Tetragonal Eu2InSi2 from first principles

The starting structure is that of Ho2InGe2 (P4/mbm), with Ho replaced by Eu, and Ge replaced by Si.

VASP relaxed the atoms and the lattice in PBE+U, with PBE PAW potentials (Si, In_d, Eu), a 520 eV cutoff, Gaussian smearing of 0.1 eV, U = 6 eV on Eu f and 4×4×3 k-points along the computed cell's own vectors. The spins are collinear and spin–orbit coupling is left out, so no moment has an orbital part. An atom's moment is the part within a sphere round it, so the atoms' moments needn't add up to the cell's. In a test, a search of spin orders like the one below ended with antiparallel spins for three in four known antiferromagnets, and with parallel ones for seven in eight ferromagnets.

Computing times, on virtual CPUs of a shared server
Method | k-points | Work | Runs | Total CPU time
PBE+U (VASP) | 4×4×3 | 1 cell of 20 atoms, relaxed | 10 | 27 h
A total includes any relaxation, mostly from another method's geometry, and further runs for band edges, spin states, other properties or references, whose cells and meshes can differ.

The PBE+U formation energy is against the pure elements, each relaxed by the same method, and has no fitted corrections. In a test on known compounds, such values lay typically 0.05 eV per atom from measured enthalpies, and over 0.18 in one case of ten. It doesn't show whether the crystal is stable against other compounds.

The crystal is tetragonal (P4/mbm). Its 20-atom cell in extended XYZ format, in Å:
20
Lattice="7.3358 0 0 0 7.3358 0 0 0 9.4532" pbc="T T T"
Si 4.513 0.845 0
Si 6.491 4.513 0
Si 0.845 2.823 0
Si 2.823 6.491 0
Si 4.513 0.845 4.727
Si 6.491 4.513 4.727
Si 0.845 2.823 4.727
Si 2.823 6.491 4.727
In 0 0 0
In 3.668 3.668 0
In 0 0 4.727
In 3.668 3.668 4.727
Eu 6.041 2.373 2.363
Eu 4.962 6.041 2.363
Eu 2.373 1.294 2.363
Eu 1.294 4.962 2.363
Eu 6.041 2.373 7.09
Eu 4.962 6.041 7.09
Eu 2.373 1.294 7.09
Eu 1.294 4.962 7.09

Spin moments in μB, in the same order of atoms:
PBE+U: 0.00 0.00 0.00 0.00 0.00 0.00 0.00 0.00 0.00 0.00 0.00 0.00 6.73 6.73 6.73 6.73 −6.73 −6.73 −6.73 −6.73

Property | Method and value
Net spin moment of the 20-atom cell | PBE+U gives 0.00 μB
Formation energy | PBE+U gives −0.416 eV/atom
Volume | PBE+U gives 25.44 Å³ per atom

In PBE+U the state given has antiparallel spins that cancel, and no gap or one of under 0.1 eV. Its spins started with sizes of 7 μB on Eu. The cell was doubled to hold this order. The crystal was first relaxed from a start with parallel spins, and two other patterns of signs were then tried at that geometry. The lower lay 6 meV per atom of Eu below the first state, so it was relaxed in its turn and is the one given. The first had parallel spins, with a net moment of 56.47 μB for this cell. So small a difference leaves the true order open. The relaxation kept the symmetry of the atoms and their starting spins. Any distortions of under 0.02 Å were then averaged out.